Relaxed structures: Hf5Se9Te

Biaxial strain was applied to Hf5Se9Te in the (0001) plane. Positive strain is tensile. The atoms and the rest of the lattice relaxed, so that the only stress is the imposed one.

Hf5Se9Te (P3m1), relaxed in r2SCAN+D3(BJ) (VASP):
{"group": "P3m1", "cell": {"a": 3.763, "c": 31.331}, "sites": [["Hf", "1b", "1/3", "2/3", 0.0031], ["Hf", "1b", "1/3", "2/3", 0.2004], ["Hf", "1b", "1/3", "2/3", 0.3978], ["Hf", "1b", "1/3", "2/3", 0.5952], ["Hf", "1b", "1/3", "2/3", 0.8075], ["Se", "1a", 0, 0, 0.151], ["Se", "1a", 0, 0, 0.3485], ["Se", "1a", 0, 0, 0.5459], ["Se", "1a", 0, 0, 0.9537], ["Se", "1c", "2/3", "1/3", 0.0524], ["Se", "1c", "2/3", "1/3", 0.2497], ["Se", "1c", "2/3", "1/3", 0.4471], ["Se", "1c", "2/3", "1/3", 0.6446], ["Se", "1c", "2/3", "1/3", 0.8553], ["Te", "1a", 0, 0, 0.7478]]}

Hf5Se9Te (P3m1), relaxed in rev-vdW-DF2 (VASP):
{"group": "P3m1", "cell": {"a": 3.748, "c": 31.188}, "sites": [["Hf", "1b", "1/3", "2/3", 0.0031], ["Hf", "1b", "1/3", "2/3", 0.2004], ["Hf", "1b", "1/3", "2/3", 0.3978], ["Hf", "1b", "1/3", "2/3", 0.5952], ["Hf", "1b", "1/3", "2/3", 0.8074], ["Se", "1a", 0, 0, 0.1499], ["Se", "1a", 0, 0, 0.3473], ["Se", "1a", 0, 0, 0.5447], ["Se", "1a", 0, 0, 0.9525], ["Se", "1c", "2/3", "1/3", 0.0536], ["Se", "1c", "2/3", "1/3", 0.251], ["Se", "1c", "2/3", "1/3", 0.4484], ["Se", "1c", "2/3", "1/3", 0.6459], ["Se", "1c", "2/3", "1/3", 0.8565], ["Te", "1a", 0, 0, 0.7462]]}

Hf5Se9Te (P3m1), -2% biaxial strain in the (0001) plane, relaxed in r2SCAN+D3(BJ) (VASP):
{"group": "P3m1", "cell": {"a": 3.687, "c": 31.607}, "sites": [["Hf", "1b", "1/3", "2/3", 0.0031], ["Hf", "1b", "1/3", "2/3", 0.2004], ["Hf", "1b", "1/3", "2/3", 0.3978], ["Hf", "1b", "1/3", "2/3", 0.5951], ["Hf", "1b", "1/3", "2/3", 0.8075], ["Se", "1a", 0, 0, 0.1505], ["Se", "1a", 0, 0, 0.3479], ["Se", "1a", 0, 0, 0.5452], ["Se", "1a", 0, 0, 0.9531], ["Se", "1c", "2/3", "1/3", 0.053], ["Se", "1c", "2/3", "1/3", 0.2503], ["Se", "1c", "2/3", "1/3", 0.4477], ["Se", "1c", "2/3", "1/3", 0.6451], ["Se", "1c", "2/3", "1/3", 0.8561], ["Te", "1a", 0, 0, 0.7472]]}

Hf5Se9Te (P3m1), -2% biaxial strain in the (0001) plane, relaxed in rev-vdW-DF2 (VASP):
{"group": "P3m1", "cell": {"a": 3.673, "c": 31.458}, "sites": [["Hf", "1b", "1/3", "2/3", 0.0032], ["Hf", "1b", "1/3", "2/3", 0.2004], ["Hf", "1b", "1/3", "2/3", 0.3978], ["Hf", "1b", "1/3", "2/3", 0.595], ["Hf", "1b", "1/3", "2/3", 0.8075], ["Se", "1a", 0, 0, 0.1493], ["Se", "1a", 0, 0, 0.3467], ["Se", "1a", 0, 0, 0.544], ["Se", "1a", 0, 0, 0.9519], ["Se", "1c", "2/3", "1/3", 0.0543], ["Se", "1c", "2/3", "1/3", 0.2516], ["Se", "1c", "2/3", "1/3", 0.449], ["Se", "1c", "2/3", "1/3", 0.6463], ["Se", "1c", "2/3", "1/3", 0.8574], ["Te", "1a", 0, 0, 0.7457]]}

Hf5Se9Te (P3m1), -1% biaxial strain in the (0001) plane, relaxed in r2SCAN+D3(BJ) (VASP):
{"group": "P3m1", "cell": {"a": 3.725, "c": 31.468}, "sites": [["Hf", "1b", "1/3", "2/3", 0.0031], ["Hf", "1b", "1/3", "2/3", 0.2004], ["Hf", "1b", "1/3", "2/3", 0.3978], ["Hf", "1b", "1/3", "2/3", 0.5952], ["Hf", "1b", "1/3", "2/3", 0.8075], ["Se", "1a", 0, 0, 0.1507], ["Se", "1a", 0, 0, 0.3482], ["Se", "1a", 0, 0, 0.5456], ["Se", "1a", 0, 0, 0.9534], ["Se", "1c", "2/3", "1/3", 0.0527], ["Se", "1c", "2/3", "1/3", 0.25], ["Se", "1c", "2/3", "1/3", 0.4475], ["Se", "1c", "2/3", "1/3", 0.6449], ["Se", "1c", "2/3", "1/3", 0.8557], ["Te", "1a", 0, 0, 0.7476]]}

Hf5Se9Te (P3m1), -1% biaxial strain in the (0001) plane, relaxed in rev-vdW-DF2 (VASP):
{"group": "P3m1", "cell": {"a": 3.71, "c": 31.332}, "sites": [["Hf", "1b", "1/3", "2/3", 0.0032], ["Hf", "1b", "1/3", "2/3", 0.2004], ["Hf", "1b", "1/3", "2/3", 0.3978], ["Hf", "1b", "1/3", "2/3", 0.5951], ["Hf", "1b", "1/3", "2/3", 0.8075], ["Se", "1a", 0, 0, 0.1496], ["Se", "1a", 0, 0, 0.347], ["Se", "1a", 0, 0, 0.5443], ["Se", "1a", 0, 0, 0.9522], ["Se", "1c", "2/3", "1/3", 0.0539], ["Se", "1c", "2/3", "1/3", 0.2513], ["Se", "1c", "2/3", "1/3", 0.4486], ["Se", "1c", "2/3", "1/3", 0.6461], ["Se", "1c", "2/3", "1/3", 0.857], ["Te", "1a", 0, 0, 0.7459]]}

Hf5Se9Te (P3m1), +1% biaxial strain in the (0001) plane, relaxed in r2SCAN+D3(BJ) (VASP):
{"group": "P3m1", "cell": {"a": 3.8, "c": 31.188}, "sites": [["Hf", "1b", "1/3", "2/3", 0.0031], ["Hf", "1b", "1/3", "2/3", 0.2004], ["Hf", "1b", "1/3", "2/3", 0.3978], ["Hf", "1b", "1/3", "2/3", 0.5952], ["Hf", "1b", "1/3", "2/3", 0.8074], ["Se", "1a", 0, 0, 0.1514], ["Se", "1a", 0, 0, 0.3488], ["Se", "1a", 0, 0, 0.5462], ["Se", "1a", 0, 0, 0.954], ["Se", "1c", "2/3", "1/3", 0.0521], ["Se", "1c", "2/3", "1/3", 0.2494], ["Se", "1c", "2/3", "1/3", 0.4469], ["Se", "1c", "2/3", "1/3", 0.6443], ["Se", "1c", "2/3", "1/3", 0.8549], ["Te", "1a", 0, 0, 0.748]]}

Hf5Se9Te (P3m1), +1% biaxial strain in the (0001) plane, relaxed in rev-vdW-DF2 (VASP):
{"group": "P3m1", "cell": {"a": 3.785, "c": 31.04}, "sites": [["Hf", "1b", "1/3", "2/3", 0.0031], ["Hf", "1b", "1/3", "2/3", 0.2004], ["Hf", "1b", "1/3", "2/3", 0.3979], ["Hf", "1b", "1/3", "2/3", 0.5953], ["Hf", "1b", "1/3", "2/3", 0.8073], ["Se", "1a", 0, 0, 0.1502], ["Se", "1a", 0, 0, 0.3476], ["Se", "1a", 0, 0, 0.5451], ["Se", "1a", 0, 0, 0.9527], ["Se", "1c", "2/3", "1/3", 0.0532], ["Se", "1c", "2/3", "1/3", 0.2507], ["Se", "1c", "2/3", "1/3", 0.4481], ["Se", "1c", "2/3", "1/3", 0.6457], ["Se", "1c", "2/3", "1/3", 0.856], ["Te", "1a", 0, 0, 0.7466]]}

Hf5Se9Te (P3m1), +2% biaxial strain in the (0001) plane, relaxed in r2SCAN+D3(BJ) (VASP):
{"group": "P3m1", "cell": {"a": 3.838, "c": 31.035}, "sites": [["Hf", "1b", "1/3", "2/3", 0.003], ["Hf", "1b", "1/3", "2/3", 0.2004], ["Hf", "1b", "1/3", "2/3", 0.3979], ["Hf", "1b", "1/3", "2/3", 0.5953], ["Hf", "1b", "1/3", "2/3", 0.8074], ["Se", "1a", 0, 0, 0.1517], ["Se", "1a", 0, 0, 0.3492], ["Se", "1a", 0, 0, 0.5466], ["Se", "1a", 0, 0, 0.9542], ["Se", "1c", "2/3", "1/3", 0.0517], ["Se", "1c", "2/3", "1/3", 0.2492], ["Se", "1c", "2/3", "1/3", 0.4466], ["Se", "1c", "2/3", "1/3", 0.6441], ["Se", "1c", "2/3", "1/3", 0.8546], ["Te", "1a", 0, 0, 0.7482]]}

Hf5Se9Te (P3m1), +2% biaxial strain in the (0001) plane, relaxed in rev-vdW-DF2 (VASP):
{"group": "P3m1", "cell": {"a": 3.823, "c": 30.893}, "sites": [["Hf", "1b", "1/3", "2/3", 0.003], ["Hf", "1b", "1/3", "2/3", 0.2005], ["Hf", "1b", "1/3", "2/3", 0.398], ["Hf", "1b", "1/3", "2/3", 0.5954], ["Hf", "1b", "1/3", "2/3", 0.8072], ["Se", "1a", 0, 0, 0.1505], ["Se", "1a", 0, 0, 0.348], ["Se", "1a", 0, 0, 0.5455], ["Se", "1a", 0, 0, 0.953], ["Se", "1c", "2/3", "1/3", 0.0529], ["Se", "1c", "2/3", "1/3", 0.2504], ["Se", "1c", "2/3", "1/3", 0.4479], ["Se", "1c", "2/3", "1/3", 0.6455], ["Se", "1c", "2/3", "1/3", 0.8555], ["Te", "1a", 0, 0, 0.7468]]}

Hf5Se9Te (P3m1), +2% biaxial strain in the (0001) plane, other dimensions held, relaxed in r2SCAN+D3(BJ) (VASP):
{"group": "P3m1", "cell": {"a": 3.838, "c": 31.315}, "sites": [["Hf", "1b", "1/3", "2/3", 0.0029], ["Hf", "1b", "1/3", "2/3", 0.2003], ["Hf", "1b", "1/3", "2/3", 0.3979], ["Hf", "1b", "1/3", "2/3", 0.5954], ["Hf", "1b", "1/3", "2/3", 0.8074], ["Se", "1a", 0, 0, 0.1519], ["Se", "1a", 0, 0, 0.3496], ["Se", "1a", 0, 0, 0.5471], ["Se", "1a", 0, 0, 0.9545], ["Se", "1c", "2/3", "1/3", 0.0512], ["Se", "1c", "2/3", "1/3", 0.2487], ["Se", "1c", "2/3", "1/3", 0.4463], ["Se", "1c", "2/3", "1/3", 0.6438], ["Se", "1c", "2/3", "1/3", 0.8542], ["Te", "1a", 0, 0, 0.7487]]}

Hf5Se9Te (P3m1), +2% biaxial strain in the (0001) plane, other dimensions held, relaxed in rev-vdW-DF2 (VASP):
{"group": "P3m1", "cell": {"a": 3.823, "c": 31.19}, "sites": [["Hf", "1b", "1/3", "2/3", 0.0029], ["Hf", "1b", "1/3", "2/3", 0.2003], ["Hf", "1b", "1/3", "2/3", 0.3979], ["Hf", "1b", "1/3", "2/3", 0.5955], ["Hf", "1b", "1/3", "2/3", 0.8073], ["Se", "1a", 0, 0, 0.1508], ["Se", "1a", 0, 0, 0.3484], ["Se", "1a", 0, 0, 0.546], ["Se", "1a", 0, 0, 0.9533], ["Se", "1c", "2/3", "1/3", 0.0524], ["Se", "1c", "2/3", "1/3", 0.2498], ["Se", "1c", "2/3", "1/3", 0.4475], ["Se", "1c", "2/3", "1/3", 0.6452], ["Se", "1c", "2/3", "1/3", 0.8552], ["Te", "1a", 0, 0, 0.7474]]}
